Relaxed structures: PbFe4As10O22

Biaxial strain was applied to PbFe4As10O22 in the (001) plane. Positive strain is tensile. The atoms and the rest of the lattice relaxed, so that the only stress is the imposed one.

PbFe4As10O22 (P-1), spin-polarized, not the ground state, relaxed in r2SCAN+rVV10:
{"group": "P-1", "cell": {"a": 9.818, "b": 10.352, "c": 11.88, "alpha": 82.33, "beta": 66.28, "gamma": 79.81}, "sites": [["As", "2i", 0.003, 0.9475, 0.1733], ["As", "2i", 0.025, 0.2708, 0.2098], ["As", "2i", 0.0708, 0.668, 0.0671], ["As", "2i", 0.1405, 0.4532, 0.6769], ["As", "2i", 0.2905, 0.9632, 0.5293], ["As", "2i", 0.3191, 0.005, 0.9596], ["As", "2i", 0.3789, 0.2367, 0.3787], ["As", "2i", 0.3968, 0.5135, 0.8787], ["As", "2i", 0.4076, 0.5605, 0.4032], ["As", "2i", 0.4539, 0.1739, 0.6962], ["Fe", "2i", 0.2126, 0.4848, 0.2618], ["Fe", "2i", 0.2433, 0.0184, 0.2739], ["Fe", "2i", 0.3318, 0.7487, 0.1634], ["Fe", "2i", 0.3978, 0.2527, 0.0932], ["O", "2i", 0.011, 0.5648, 0.3582], ["O", "2i", 0.0483, 0.4513, 0.8455], ["O", "2i", 0.0508, 0.2044, 0.8333], ["O", "2i", 0.0618, 0.1473, 0.3146], ["O", "2i", 0.1072, 0.6327, 0.6615], ["O", "2i", 0.1314, 0.9666, 0.0153], ["O", "2i", 0.1432, 0.8829, 0.2355], ["O", "2i", 0.1827, 0.9508, 0.4456], ["O", "2i", 0.1888, 0.3512, 0.1654], ["O", "2i", 0.2148, 0.6331, 0.1278], ["O", "2i", 0.2217, 0.3573, 0.3961], ["O", "2i", 0.2611, 0.1423, 0.5155], ["O", "2i", 0.292, 0.623, 0.3184], ["O", "2i", 0.3034, 0.0923, 0.0845], ["O", "2i", 0.3741, 0.1534, 0.2575], ["O", "2i", 0.3981, 0.8443, 0.9964], ["O", "2i", 0.415, 0.8662, 0.2309], ["O", "2i", 0.4207, 0.482, 0.7257], ["O", "2i", 0.44, 0.4095, 0.1599], ["O", "2i", 0.4445, 0.7129, 0.4279], ["O", "2i", 0.4615, 0.3505, 0.9236], ["O", "2i", 0.4771, 0.9564, 0.4039], ["Pb", "2i", 0.0121, 0.7567, 0.4816]]}

PbFe4As10O22 (P-1), spin-polarized, not the ground state, relaxed in rVV10:
{"group": "P-1", "cell": {"a": 9.842, "b": 10.512, "c": 11.959, "alpha": 83.23, "beta": 66.83, "gamma": 80.78}, "sites": [["As", "2i", 0.0002, 0.9419, 0.1676], ["As", "2i", 0.0166, 0.2667, 0.2115], ["As", "2i", 0.0651, 0.6593, 0.0645], ["As", "2i", 0.1479, 0.4569, 0.6754], ["As", "2i", 0.2919, 0.9659, 0.5299], ["As", "2i", 0.3204, 0.9999, 0.9554], ["As", "2i", 0.3805, 0.2382, 0.3782], ["As", "2i", 0.395, 0.5141, 0.8774], ["As", "2i", 0.4062, 0.5652, 0.407], ["As", "2i", 0.4511, 0.1689, 0.6986], ["Fe", "2i", 0.2099, 0.4833, 0.2636], ["Fe", "2i", 0.238, 0.0181, 0.2745], ["Fe", "2i", 0.3319, 0.7467, 0.1612], ["Fe", "2i", 0.3927, 0.2531, 0.0918], ["O", "2i", 0.0094, 0.5639, 0.3569], ["O", "2i", 0.0541, 0.1426, 0.3158], ["O", "2i", 0.0579, 0.4592, 0.8467], ["O", "2i", 0.0602, 0.2101, 0.8377], ["O", "2i", 0.1172, 0.6368, 0.6568], ["O", "2i", 0.1329, 0.9523, 0.0075], ["O", "2i", 0.1389, 0.8784, 0.2351], ["O", "2i", 0.182, 0.9501, 0.4447], ["O", "2i", 0.1831, 0.3494, 0.1665], ["O", "2i", 0.2139, 0.6295, 0.1246], ["O", "2i", 0.2236, 0.3614, 0.3983], ["O", "2i", 0.2592, 0.1454, 0.5188], ["O", "2i", 0.2896, 0.626, 0.32], ["O", "2i", 0.295, 0.093, 0.0821], ["O", "2i", 0.3698, 0.1541, 0.2568], ["O", "2i", 0.4028, 0.8417, 0.9948], ["O", "2i", 0.4146, 0.8685, 0.2284], ["O", "2i", 0.4195, 0.4839, 0.7205], ["O", "2i", 0.4388, 0.4084, 0.1601], ["O", "2i", 0.4495, 0.7184, 0.4301], ["O", "2i", 0.4579, 0.3502, 0.9219], ["O", "2i", 0.481, 0.9635, 0.4016], ["Pb", "2i", 0.0169, 0.7572, 0.4758]]}

PbFe4As10O22 (P-1), -1% biaxial strain in the (001) plane, spin-polarized, not the ground state, relaxed in r2SCAN+rVV10:
{"group": "P-1", "cell": {"a": 9.707, "b": 10.247, "c": 11.96, "alpha": 82.48, "beta": 66.64, "gamma": 79.98}, "sites": [["As", "2i", 0.0009, 0.9476, 0.1724], ["As", "2i", 0.0176, 0.2693, 0.2133], ["As", "2i", 0.0643, 0.666, 0.0688], ["As", "2i", 0.1468, 0.4524, 0.6753], ["As", "2i", 0.2917, 0.9622, 0.5277], ["As", "2i", 0.3171, 0.0054, 0.9607], ["As", "2i", 0.3805, 0.2367, 0.377], ["As", "2i", 0.394, 0.5155, 0.8792], ["As", "2i", 0.4099, 0.5591, 0.4003], ["As", "2i", 0.4507, 0.1729, 0.6971], ["Fe", "2i", 0.2103, 0.4851, 0.2611], ["Fe", "2i", 0.2416, 0.0176, 0.2745], ["Fe", "2i", 0.3333, 0.7482, 0.1616], ["Fe", "2i", 0.3947, 0.2531, 0.0936], ["O", "2i", 0.0082, 0.566, 0.3575], ["O", "2i", 0.0562, 0.4533, 0.8423], ["O", "2i", 0.0572, 0.2046, 0.8329], ["O", "2i", 0.0579, 0.1459, 0.3168], ["O", "2i", 0.1141, 0.6334, 0.6587], ["O", "2i", 0.1303, 0.9608, 0.0156], ["O", "2i", 0.1415, 0.8812, 0.2351], ["O", "2i", 0.1833, 0.9481, 0.4441], ["O", "2i", 0.1835, 0.3509, 0.1669], ["O", "2i", 0.2122, 0.6327, 0.1271], ["O", "2i", 0.2221, 0.3585, 0.3945], ["O", "2i", 0.2613, 0.1428, 0.5136], ["O", "2i", 0.2934, 0.6234, 0.316], ["O", "2i", 0.2977, 0.0931, 0.0861], ["O", "2i", 0.3743, 0.1531, 0.2569], ["O", "2i", 0.4008, 0.8449, 0.9967], ["O", "2i", 0.4167, 0.8665, 0.2303], ["O", "2i", 0.4175, 0.4833, 0.7274], ["O", "2i", 0.4396, 0.409, 0.1591], ["O", "2i", 0.4483, 0.7124, 0.4256], ["O", "2i", 0.4579, 0.3512, 0.9247], ["O", "2i", 0.4791, 0.9578, 0.4033], ["Pb", "2i", 0.0137, 0.7556, 0.4811]]}

PbFe4As10O22 (P-1), -1% biaxial strain in the (001) plane, spin-polarized, not the ground state, relaxed in rVV10:
{"group": "P-1", "cell": {"a": 9.74, "b": 10.406, "c": 12.041, "alpha": 83.11, "beta": 67.15, "gamma": 80.79}, "sites": [["As", "2i", 0.0013, 0.0577, 0.8332], ["As", "2i", 0.0101, 0.2652, 0.2143], ["As", "2i", 0.0599, 0.6589, 0.0656], ["As", "2i", 0.1535, 0.4561, 0.6754], ["As", "2i", 0.2925, 0.9629, 0.529], ["As", "2i", 0.3183, 0.0009, 0.9564], ["As", "2i", 0.3821, 0.2363, 0.3767], ["As", "2i", 0.3924, 0.517, 0.8775], ["As", "2i", 0.4075, 0.5621, 0.4048], ["As", "2i", 0.4481, 0.1692, 0.6988], ["Fe", "2i", 0.2078, 0.4833, 0.2624], ["Fe", "2i", 0.2362, 0.0166, 0.2755], ["Fe", "2i", 0.3337, 0.7461, 0.1599], ["Fe", "2i", 0.3897, 0.2532, 0.092], ["O", "2i", 0.0066, 0.5639, 0.3562], ["O", "2i", 0.0505, 0.1411, 0.318], ["O", "2i", 0.0641, 0.4604, 0.8451], ["O", "2i", 0.0659, 0.2098, 0.837], ["O", "2i", 0.1234, 0.6375, 0.6554], ["O", "2i", 0.1321, 0.9466, 0.008], ["O", "2i", 0.1377, 0.8766, 0.2349], ["O", "2i", 0.1782, 0.349, 0.1676], ["O", "2i", 0.1828, 0.9455, 0.4432], ["O", "2i", 0.2122, 0.6291, 0.1237], ["O", "2i", 0.2247, 0.3615, 0.3963], ["O", "2i", 0.2584, 0.144, 0.5169], ["O", "2i", 0.2886, 0.0941, 0.0834], ["O", "2i", 0.2907, 0.6255, 0.3177], ["O", "2i", 0.3699, 0.1528, 0.2561], ["O", "2i", 0.4058, 0.8431, 0.9954], ["O", "2i", 0.4167, 0.8682, 0.2278], ["O", "2i", 0.4176, 0.488, 0.7212], ["O", "2i", 0.4386, 0.4072, 0.1587], ["O", "2i", 0.4531, 0.7159, 0.4281], ["O", "2i", 0.4542, 0.3512, 0.9223], ["O", "2i", 0.4824, 0.9633, 0.4018], ["Pb", "2i", 0.0176, 0.7544, 0.4757]]}

PbFe4As10O22 (P-1), -0.5% biaxial strain in the (001) plane, spin-polarized, not the ground state, relaxed in r2SCAN+rVV10:
{"group": "P-1", "cell": {"a": 9.755, "b": 10.299, "c": 11.921, "alpha": 82.45, "beta": 66.48, "gamma": 79.98}, "sites": [["As", "2i", 0.0018, 0.9471, 0.1728], ["As", "2i", 0.0211, 0.2696, 0.2117], ["As", "2i", 0.0673, 0.6665, 0.0681], ["As", "2i", 0.1439, 0.4534, 0.676], ["As", "2i", 0.2912, 0.9628, 0.5284], ["As", "2i", 0.3181, 0.005, 0.9602], ["As", "2i", 0.3799, 0.2368, 0.3777], ["As", "2i", 0.3953, 0.5143, 0.8791], ["As", "2i", 0.4089, 0.5599, 0.4016], ["As", "2i", 0.4521, 0.1731, 0.6968], ["Fe", "2i", 0.2114, 0.4848, 0.2614], ["Fe", "2i", 0.2424, 0.0179, 0.2742], ["Fe", "2i", 0.3325, 0.7484, 0.1625], ["Fe", "2i", 0.3962, 0.2528, 0.0934], ["O", "2i", 0.0096, 0.565, 0.3579], ["O", "2i", 0.0526, 0.4528, 0.8437], ["O", "2i", 0.0543, 0.205, 0.8331], ["O", "2i", 0.0597, 0.1464, 0.3159], ["O", "2i", 0.111, 0.6335, 0.66], ["O", "2i", 0.1308, 0.9632, 0.0155], ["O", "2i", 0.1422, 0.8818, 0.2353], ["O", "2i", 0.183, 0.9492, 0.4447], ["O", "2i", 0.186, 0.3508, 0.1662], ["O", "2i", 0.2133, 0.6327, 0.1275], ["O", "2i", 0.2221, 0.3579, 0.3952], ["O", "2i", 0.2612, 0.1426, 0.5144], ["O", "2i", 0.2928, 0.6231, 0.3171], ["O", "2i", 0.3004, 0.0926, 0.0854], ["O", "2i", 0.3743, 0.1533, 0.2571], ["O", "2i", 0.3994, 0.8445, 0.9966], ["O", "2i", 0.4159, 0.8664, 0.2305], ["O", "2i", 0.4189, 0.4825, 0.7267], ["O", "2i", 0.4398, 0.4093, 0.1594], ["O", "2i", 0.4467, 0.7128, 0.4266], ["O", "2i", 0.4596, 0.3507, 0.9242], ["O", "2i", 0.4782, 0.9573, 0.4035], ["Pb", "2i", 0.013, 0.7561, 0.4813]]}

PbFe4As10O22 (P-1), -0.5% biaxial strain in the (001) plane, spin-polarized, not the ground state, relaxed in rVV10:
{"group": "P-1", "cell": {"a": 9.789, "b": 10.459, "c": 12.003, "alpha": 83.11, "beta": 66.98, "gamma": 80.79}, "sites": [["As", "2i", 0.0007, 0.0582, 0.8327], ["As", "2i", 0.0135, 0.2655, 0.2129], ["As", "2i", 0.0627, 0.6591, 0.065], ["As", "2i", 0.1507, 0.4569, 0.6757], ["As", "2i", 0.292, 0.9637, 0.5295], ["As", "2i", 0.3192, 0.0005, 0.9561], ["As", "2i", 0.3812, 0.2367, 0.3776], ["As", "2i", 0.3936, 0.5157, 0.8775], ["As", "2i", 0.407, 0.5632, 0.4057], ["As", "2i", 0.4495, 0.1692, 0.6986], ["Fe", "2i", 0.2089, 0.4831, 0.2629], ["Fe", "2i", 0.2371, 0.0171, 0.2751], ["Fe", "2i", 0.3329, 0.7463, 0.1606], ["Fe", "2i", 0.3914, 0.2531, 0.0921], ["O", "2i", 0.0078, 0.5633, 0.3566], ["O", "2i", 0.0523, 0.1416, 0.3172], ["O", "2i", 0.0608, 0.46, 0.8462], ["O", "2i", 0.0631, 0.2102, 0.8373], ["O", "2i", 0.1205, 0.6376, 0.6564], ["O", "2i", 0.1324, 0.9493, 0.0079], ["O", "2i", 0.1383, 0.8772, 0.2352], ["O", "2i", 0.1807, 0.349, 0.1671], ["O", "2i", 0.1826, 0.9467, 0.4438], ["O", "2i", 0.2131, 0.6291, 0.1242], ["O", "2i", 0.2243, 0.3611, 0.3973], ["O", "2i", 0.2583, 0.144, 0.5178], ["O", "2i", 0.2903, 0.6254, 0.3188], ["O", "2i", 0.2917, 0.0934, 0.083], ["O", "2i", 0.3699, 0.1532, 0.2565], ["O", "2i", 0.4043, 0.8424, 0.9952], ["O", "2i", 0.4158, 0.8682, 0.2281], ["O", "2i", 0.4184, 0.4864, 0.721], ["O", "2i", 0.4388, 0.4076, 0.1593], ["O", "2i", 0.4517, 0.7165, 0.4289], ["O", "2i", 0.456, 0.3508, 0.9222], ["O", "2i", 0.4816, 0.9629, 0.402], ["Pb", "2i", 0.0175, 0.7553, 0.4756]]}

PbFe4As10O22 (P-1), +0.5% biaxial strain in the (001) plane, spin-polarized, not the ground state, relaxed in r2SCAN+rVV10:
{"group": "P-1", "cell": {"a": 9.851, "b": 10.402, "c": 11.843, "alpha": 82.35, "beta": 66.18, "gamma": 79.99}, "sites": [["As", "2i", 0.0039, 0.9458, 0.1734], ["As", "2i", 0.0279, 0.2698, 0.2083], ["As", "2i", 0.0736, 0.6673, 0.0659], ["As", "2i", 0.1377, 0.4554, 0.678], ["As", "2i", 0.2895, 0.9637, 0.53], ["As", "2i", 0.3199, 0.004, 0.9591], ["As", "2i", 0.3784, 0.2365, 0.3793], ["As", "2i", 0.3979, 0.512, 0.8788], ["As", "2i", 0.4067, 0.5614, 0.4042], ["As", "2i", 0.4553, 0.1734, 0.6958], ["Fe", "2i", 0.2139, 0.4841, 0.2617], ["Fe", "2i", 0.2436, 0.0183, 0.2737], ["Fe", "2i", 0.3312, 0.7487, 0.1641], ["Fe", "2i", 0.3988, 0.2523, 0.0929], ["O", "2i", 0.0123, 0.5624, 0.3584], ["O", "2i", 0.0449, 0.4523, 0.8472], ["O", "2i", 0.0482, 0.2061, 0.834], ["O", "2i", 0.0633, 0.147, 0.3141], ["O", "2i", 0.1049, 0.6341, 0.663], ["O", "2i", 0.132, 0.9671, 0.0149], ["O", "2i", 0.1437, 0.8826, 0.2357], ["O", "2i", 0.1824, 0.9508, 0.446], ["O", "2i", 0.1908, 0.3504, 0.1648], ["O", "2i", 0.2158, 0.6326, 0.128], ["O", "2i", 0.2221, 0.3567, 0.3965], ["O", "2i", 0.2605, 0.142, 0.516], ["O", "2i", 0.2916, 0.6225, 0.3192], ["O", "2i", 0.3051, 0.0915, 0.0838], ["O", "2i", 0.374, 0.1535, 0.2576], ["O", "2i", 0.3973, 0.8438, 0.9963], ["O", "2i", 0.4143, 0.8663, 0.2311], ["O", "2i", 0.4221, 0.4814, 0.725], ["O", "2i", 0.44, 0.4099, 0.1596], ["O", "2i", 0.4435, 0.7134, 0.4284], ["O", "2i", 0.4628, 0.3497, 0.923], ["O", "2i", 0.476, 0.9563, 0.4045], ["Pb", "2i", 0.0117, 0.7561, 0.482]]}

PbFe4As10O22 (P-1), +0.5% biaxial strain in the (001) plane, spin-polarized, not the ground state, relaxed in rVV10:
{"group": "P-1", "cell": {"a": 9.886, "b": 10.563, "c": 11.921, "alpha": 83.22, "beta": 66.69, "gamma": 80.8}, "sites": [["As", "2i", 0.0008, 0.9411, 0.1679], ["As", "2i", 0.0197, 0.2669, 0.21], ["As", "2i", 0.0679, 0.6593, 0.0636], ["As", "2i", 0.1452, 0.4579, 0.6761], ["As", "2i", 0.2911, 0.9665, 0.5306], ["As", "2i", 0.3212, 0.9994, 0.9551], ["As", "2i", 0.3796, 0.2383, 0.3792], ["As", "2i", 0.3962, 0.5128, 0.8773], ["As", "2i", 0.4054, 0.5661, 0.4081], ["As", "2i", 0.4526, 0.1688, 0.6983], ["Fe", "2i", 0.2109, 0.483, 0.2639], ["Fe", "2i", 0.2386, 0.0184, 0.274], ["Fe", "2i", 0.3312, 0.7468, 0.1618], ["Fe", "2i", 0.3942, 0.253, 0.0919], ["O", "2i", 0.0106, 0.5629, 0.3572], ["O", "2i", 0.0547, 0.4591, 0.848], ["O", "2i", 0.0556, 0.1429, 0.315], ["O", "2i", 0.0574, 0.2107, 0.8384], ["O", "2i", 0.1144, 0.6371, 0.6581], ["O", "2i", 0.1333, 0.9545, 0.0072], ["O", "2i", 0.1394, 0.8787, 0.2354], ["O", "2i", 0.1816, 0.9509, 0.4452], ["O", "2i", 0.1853, 0.3492, 0.1659], ["O", "2i", 0.2149, 0.6294, 0.1249], ["O", "2i", 0.2234, 0.3609, 0.3991], ["O", "2i", 0.2587, 0.1452, 0.5197], ["O", "2i", 0.2891, 0.6258, 0.3209], ["O", "2i", 0.2976, 0.0921, 0.0818], ["O", "2i", 0.3697, 0.1544, 0.2572], ["O", "2i", 0.4016, 0.8411, 0.9945], ["O", "2i", 0.4137, 0.8685, 0.2286], ["O", "2i", 0.4206, 0.4829, 0.72], ["O", "2i", 0.4389, 0.4089, 0.1604], ["O", "2i", 0.4481, 0.7188, 0.4309], ["O", "2i", 0.4594, 0.3497, 0.9215], ["O", "2i", 0.4799, 0.9632, 0.4021], ["Pb", "2i", 0.0168, 0.7574, 0.4759]]}

PbFe4As10O22 (P-1), +1% biaxial strain in the (001) plane, spin-polarized, not the ground state, relaxed in r2SCAN+rVV10:
{"group": "P-1", "cell": {"a": 9.901, "b": 10.454, "c": 11.802, "alpha": 82.39, "beta": 66.04, "gamma": 79.98}, "sites": [["As", "2i", 0.0052, 0.9455, 0.1733], ["As", "2i", 0.031, 0.2706, 0.2066], ["As", "2i", 0.0766, 0.6676, 0.065], ["As", "2i", 0.1349, 0.4557, 0.6786], ["As", "2i", 0.2889, 0.9654, 0.5307], ["As", "2i", 0.321, 0.0034, 0.9583], ["As", "2i", 0.3777, 0.2373, 0.3797], ["As", "2i", 0.3994, 0.5108, 0.8784], ["As", "2i", 0.4053, 0.5629, 0.4057], ["As", "2i", 0.457, 0.1731, 0.6955], ["Fe", "2i", 0.2149, 0.4842, 0.2619], ["Fe", "2i", 0.2441, 0.019, 0.2733], ["Fe", "2i", 0.3304, 0.749, 0.1648], ["Fe", "2i", 0.3999, 0.2522, 0.0926], ["O", "2i", 0.0137, 0.5624, 0.3587], ["O", "2i", 0.0415, 0.4516, 0.8485], ["O", "2i", 0.0451, 0.2062, 0.8346], ["O", "2i", 0.0648, 0.1478, 0.3127], ["O", "2i", 0.1016, 0.6336, 0.6641], ["O", "2i", 0.1329, 0.9687, 0.0144], ["O", "2i", 0.1444, 0.8834, 0.2357], ["O", "2i", 0.1819, 0.9533, 0.4467], ["O", "2i", 0.1931, 0.3506, 0.164], ["O", "2i", 0.217, 0.6328, 0.1281], ["O", "2i", 0.2217, 0.3566, 0.3971], ["O", "2i", 0.2609, 0.1428, 0.5169], ["O", "2i", 0.2908, 0.6228, 0.3204], ["O", "2i", 0.3074, 0.091, 0.0829], ["O", "2i", 0.3737, 0.1541, 0.2578], ["O", "2i", 0.3965, 0.8435, 0.9961], ["O", "2i", 0.4131, 0.8666, 0.2314], ["O", "2i", 0.4239, 0.4802, 0.724], ["O", "2i", 0.4399, 0.4106, 0.1599], ["O", "2i", 0.4414, 0.7146, 0.4295], ["O", "2i", 0.4644, 0.3492, 0.9224], ["O", "2i", 0.4749, 0.9565, 0.4046], ["Pb", "2i", 0.0106, 0.7566, 0.4823]]}

PbFe4As10O22 (P-1), +1% biaxial strain in the (001) plane, spin-polarized, not the ground state, relaxed in rVV10:
{"group": "P-1", "cell": {"a": 9.936, "b": 10.616, "c": 11.887, "alpha": 83.11, "beta": 66.52, "gamma": 80.79}, "sites": [["As", "2i", 0.0018, 0.9402, 0.1682], ["As", "2i", 0.0233, 0.2667, 0.2084], ["As", "2i", 0.0711, 0.6595, 0.0626], ["As", "2i", 0.1421, 0.4592, 0.6771], ["As", "2i", 0.29, 0.9664, 0.5315], ["As", "2i", 0.3221, 0.9993, 0.9547], ["As", "2i", 0.3785, 0.2378, 0.3802], ["As", "2i", 0.3975, 0.5117, 0.8771], ["As", "2i", 0.4045, 0.5665, 0.4092], ["As", "2i", 0.4543, 0.1692, 0.6977], ["Fe", "2i", 0.212, 0.4825, 0.2641], ["Fe", "2i", 0.2391, 0.0183, 0.2738], ["Fe", "2i", 0.3306, 0.7469, 0.1625], ["Fe", "2i", 0.3958, 0.2527, 0.0919], ["O", "2i", 0.0119, 0.5614, 0.3576], ["O", "2i", 0.0508, 0.459, 0.8497], ["O", "2i", 0.0542, 0.2115, 0.839], ["O", "2i", 0.0575, 0.143, 0.3143], ["O", "2i", 0.1114, 0.6377, 0.6596], ["O", "2i", 0.1337, 0.957, 0.0071], ["O", "2i", 0.1401, 0.8788, 0.2355], ["O", "2i", 0.1815, 0.9508, 0.4457], ["O", "2i", 0.1878, 0.3488, 0.1652], ["O", "2i", 0.2162, 0.6292, 0.1251], ["O", "2i", 0.2231, 0.3599, 0.3999], ["O", "2i", 0.2579, 0.1443, 0.5206], ["O", "2i", 0.2886, 0.6252, 0.3219], ["O", "2i", 0.3003, 0.0913, 0.0814], ["O", "2i", 0.3697, 0.1543, 0.2576], ["O", "2i", 0.4003, 0.8408, 0.9942], ["O", "2i", 0.4129, 0.8681, 0.2288], ["O", "2i", 0.422, 0.4821, 0.7194], ["O", "2i", 0.439, 0.409, 0.1609], ["O", "2i", 0.4464, 0.7187, 0.4318], ["O", "2i", 0.4611, 0.3493, 0.9213], ["O", "2i", 0.4786, 0.9621, 0.4028], ["Pb", "2i", 0.0167, 0.7572, 0.476]]}

PbFe4As10O22 (P-1), +1% biaxial strain in the (001) plane, other dimensions held, spin-polarized, not the ground state, relaxed in r2SCAN+rVV10:
{"group": "P-1", "cell": {"a": 9.907, "b": 10.455, "c": 11.9, "alpha": 82.3, "beta": 66.11, "gamma": 79.97}, "sites": [["As", "2i", 0.0059, 0.9455, 0.1739], ["As", "2i", 0.0312, 0.2702, 0.208], ["As", "2i", 0.0754, 0.6678, 0.0671], ["As", "2i", 0.1344, 0.4561, 0.6778], ["As", "2i", 0.2886, 0.9646, 0.5288], ["As", "2i", 0.3202, 0.0043, 0.9604], ["As", "2i", 0.3774, 0.2368, 0.3786], ["As", "2i", 0.399, 0.5108, 0.8795], ["As", "2i", 0.4076, 0.5618, 0.4024], ["As", "2i", 0.4567, 0.1729, 0.6956], ["Fe", "2i", 0.2153, 0.4843, 0.2612], ["Fe", "2i", 0.2446, 0.0185, 0.2731], ["Fe", "2i", 0.3314, 0.7492, 0.1644], ["Fe", "2i", 0.4003, 0.2521, 0.093], ["O", "2i", 0.0144, 0.5625, 0.3585], ["O", "2i", 0.0422, 0.4515, 0.8462], ["O", "2i", 0.0452, 0.2059, 0.8336], ["O", "2i", 0.0657, 0.1477, 0.3135], ["O", "2i", 0.1005, 0.634, 0.6636], ["O", "2i", 0.1326, 0.9688, 0.0162], ["O", "2i", 0.1454, 0.8833, 0.2353], ["O", "2i", 0.1827, 0.9512, 0.445], ["O", "2i", 0.1933, 0.3504, 0.1645], ["O", "2i", 0.2168, 0.6331, 0.1286], ["O", "2i", 0.2217, 0.3562, 0.3955], ["O", "2i", 0.2602, 0.1421, 0.5143], ["O", "2i", 0.2926, 0.6222, 0.3183], ["O", "2i", 0.3066, 0.0913, 0.0844], ["O", "2i", 0.3747, 0.1537, 0.2571], ["O", "2i", 0.397, 0.8443, 0.9971], ["O", "2i", 0.414, 0.8663, 0.2312], ["O", "2i", 0.4221, 0.4796, 0.7268], ["O", "2i", 0.4403, 0.4102, 0.1598], ["O", "2i", 0.443, 0.7133, 0.4273], ["O", "2i", 0.4643, 0.3494, 0.9237], ["O", "2i", 0.4747, 0.9558, 0.4045], ["Pb", "2i", 0.0106, 0.7557, 0.4834]]}

PbFe4As10O22 (P-1), +1% biaxial strain in the (001) plane, other dimensions held, spin-polarized, not the ground state, relaxed in rVV10:
{"group": "P-1", "cell": {"a": 9.941, "b": 10.617, "c": 11.978, "alpha": 83.17, "beta": 66.62, "gamma": 80.78}, "sites": [["As", "2i", 0.0026, 0.941, 0.1684], ["As", "2i", 0.0231, 0.2675, 0.21], ["As", "2i", 0.0697, 0.6596, 0.0649], ["As", "2i", 0.142, 0.4586, 0.6756], ["As", "2i", 0.2902, 0.9675, 0.5296], ["As", "2i", 0.3216, 0, 0.9565], ["As", "2i", 0.3783, 0.2388, 0.3789], ["As", "2i", 0.3972, 0.5114, 0.878], ["As", "2i", 0.4066, 0.5667, 0.4062], ["As", "2i", 0.4539, 0.1682, 0.698], ["Fe", "2i", 0.2122, 0.4833, 0.2636], ["Fe", "2i", 0.2396, 0.0186, 0.2736], ["Fe", "2i", 0.3313, 0.7475, 0.1622], ["Fe", "2i", 0.396, 0.2528, 0.0921], ["O", "2i", 0.0126, 0.5632, 0.3574], ["O", "2i", 0.0521, 0.4583, 0.8467], ["O", "2i", 0.0543, 0.2105, 0.8382], ["O", "2i", 0.0581, 0.1436, 0.3146], ["O", "2i", 0.1101, 0.637, 0.6583], ["O", "2i", 0.1337, 0.9573, 0.0084], ["O", "2i", 0.141, 0.8796, 0.2349], ["O", "2i", 0.182, 0.9512, 0.4443], ["O", "2i", 0.1879, 0.3492, 0.1657], ["O", "2i", 0.2158, 0.6298, 0.1258], ["O", "2i", 0.2225, 0.3604, 0.3983], ["O", "2i", 0.2582, 0.1453, 0.5182], ["O", "2i", 0.2901, 0.6256, 0.3202], ["O", "2i", 0.2996, 0.0919, 0.0826], ["O", "2i", 0.3705, 0.1547, 0.257], ["O", "2i", 0.4009, 0.8415, 0.9952], ["O", "2i", 0.4134, 0.8684, 0.2289], ["O", "2i", 0.4202, 0.4804, 0.7221], ["O", "2i", 0.4393, 0.4091, 0.161], ["O", "2i", 0.4477, 0.7188, 0.4299], ["O", "2i", 0.4612, 0.3494, 0.9226], ["O", "2i", 0.4787, 0.9627, 0.4023], ["Pb", "2i", 0.0165, 0.7573, 0.4768]]}
